Relaxed structures: Pd3Au

One point defect at a time was put into Pd3Au: Pd vacancy (site 1 of 2); Au-on-Pd antisite (site 1 of 2); Au-on-Pd antisite (site 2 of 2). The perfect cell has 32 atoms. Its lattice was held, and the atoms relaxed.

Pd3Au (I4/mmm), relaxed in r2SCAN:
{"group": "I4/mmm", "cell": {"a": 3.956, "c": 7.951}, "sites": [["Au", "2b", 0, 0, 0.5], ["Pd", "2a", 0, 0, 0], ["Pd", "4d", 0, 0.5, 0.25]]}

A neutral Pd vacancy (site 1 of 2) in Pd3Au (I4/mmm), 32-atom cell, relaxed in r2SCAN:
{"group": "I4/mmm", "cell": {"a": 7.911, "c": 15.901}, "sites": [["Au", "4d", 0, 0.5, 0.25], ["Au", "4e", 0, 0, 0.2524], ["Au", "8h", 0.2436, 0.2436, 0], ["Pd", "2b", 0, 0, 0.5], ["Pd", "4c", 0, 0.5, 0], ["Pd", "8f", 0.25, 0.25, 0.25], ["Pd", "16n", 0, 0.2456, 0.1249], ["Pd", "16n", 0, 0.2523, 0.3767]]}

A neutral Pd vacancy (site 1 of 2) in Pd3Au (I4/mmm), 32-atom cell, relaxed in PBEsol:
{"group": "I4/mmm", "cell": {"a": 7.852, "c": 15.714}, "sites": [["Au", "4d", 0, 0.5, 0.25], ["Au", "4e", 0, 0, 0.2519], ["Au", "8h", 0.2438, 0.2438, 0], ["Pd", "2b", 0, 0, 0.5], ["Pd", "4c", 0, 0.5, 0], ["Pd", "8f", 0.25, 0.25, 0.25], ["Pd", "16n", 0, 0.2461, 0.1248], ["Pd", "16n", 0, 0.2519, 0.3766]]}

A neutral Au-on-Pd antisite (site 1 of 2) in Pd3Au (I4/mmm), 32-atom cell, relaxed in r2SCAN:
{"group": "I4/mmm", "cell": {"a": 7.911, "c": 15.901}, "sites": [["Au", "2a", 0, 0, 0], ["Au", "4d", 0, 0.5, 0.25], ["Au", "4e", 0, 0, 0.2502], ["Au", "8h", 0.2483, 0.2483, 0.5], ["Pd", "2b", 0, 0, 0.5], ["Pd", "4c", 0, 0.5, 0], ["Pd", "8f", 0.25, 0.25, 0.25], ["Pd", "16n", 0, 0.2501, 0.3748], ["Pd", "16n", 0, 0.2512, 0.1257]]}

A neutral Au-on-Pd antisite (site 1 of 2) in Pd3Au (I4/mmm), 32-atom cell, relaxed in PBEsol:
{"group": "I4/mmm", "cell": {"a": 7.852, "c": 15.714}, "sites": [["Au", "2a", 0, 0, 0], ["Au", "4d", 0, 0.5, 0.25], ["Au", "4e", 0, 0, 0.2501], ["Au", "8h", 0.2484, 0.2484, 0.5], ["Pd", "2b", 0, 0, 0.5], ["Pd", "4c", 0, 0.5, 0], ["Pd", "8f", 0.25, 0.25, 0.25], ["Pd", "16n", 0, 0.25, 0.3748], ["Pd", "16n", 0, 0.2513, 0.1257]]}

A neutral Au-on-Pd antisite (site 2 of 2) in Pd3Au (I4/mmm), 32-atom cell, relaxed in r2SCAN:
{"group": "I-4m2", "cell": {"a": 7.911, "c": 15.901}, "sites": [["Au", "2a", 0, 0, 0], ["Au", "8i", 0, 0.2504, 0.375], ["Au", "8i", 0, 0.2516, 0.8741], ["Pd", "2b", 0, 0, 0.5], ["Pd", "2c", 0, 0.5, 0.25], ["Pd", "2d", 0, 0.5, 0.75], ["Pd", "4e", 0, 0, 0.2504], ["Pd", "4f", 0, 0.5, 0.5003], ["Pd", "8g", 0.2482, 0.2482, 0.5], ["Pd", "8h", 0.2496, 0.2504, 0.25], ["Pd", "8i", 0, 0.2496, 0.6252], ["Pd", "8i", 0, 0.2507, 0.1254]]}

A neutral Au-on-Pd antisite (site 2 of 2) in Pd3Au (I4/mmm), 32-atom cell, relaxed in PBEsol:
{"group": "I-4m2", "cell": {"a": 7.852, "c": 15.714}, "sites": [["Au", "2a", 0, 0, 0], ["Au", "8i", 0, 0.2502, 0.3749], ["Au", "8i", 0, 0.2516, 0.8742], ["Pd", "2b", 0, 0, 0.5], ["Pd", "2c", 0, 0.5, 0.25], ["Pd", "2d", 0, 0.5, 0.75], ["Pd", "4e", 0, 0, 0.2503], ["Pd", "4f", 0, 0.5, 0.5001], ["Pd", "8g", 0.2483, 0.2483, 0.5], ["Pd", "8h", 0.2497, 0.2503, 0.25], ["Pd", "8i", 0, 0.2496, 0.6252], ["Pd", "8i", 0, 0.2508, 0.1255]]}
